Relaxed structures: BaSrTi2O6

In BaSrTi2O6, every Sr atom was replaced by Ca or Pb. Each began in the structure of BaSrTi2O6, and the atoms and the lattice relaxed within its symmetry.

BaCaTi2O6 (P4/mmm), held on the lattice of BaSrTi2O6, relaxed in PBEsol (GPAW):
{"group": "P4/mmm", "cell": {"a": 3.941, "c": 7.878}, "sites": [["Ba", "1a", 0, 0, 0], ["Ca", "1b", 0, 0, 0.5], ["O", "1c", 0.5, 0.5, 0], ["O", "1d", 0.5, 0.5, 0.5], ["O", "4i", 0, 0.5, 0.2633], ["Ti", "2h", 0.5, 0.5, 0.258]]}
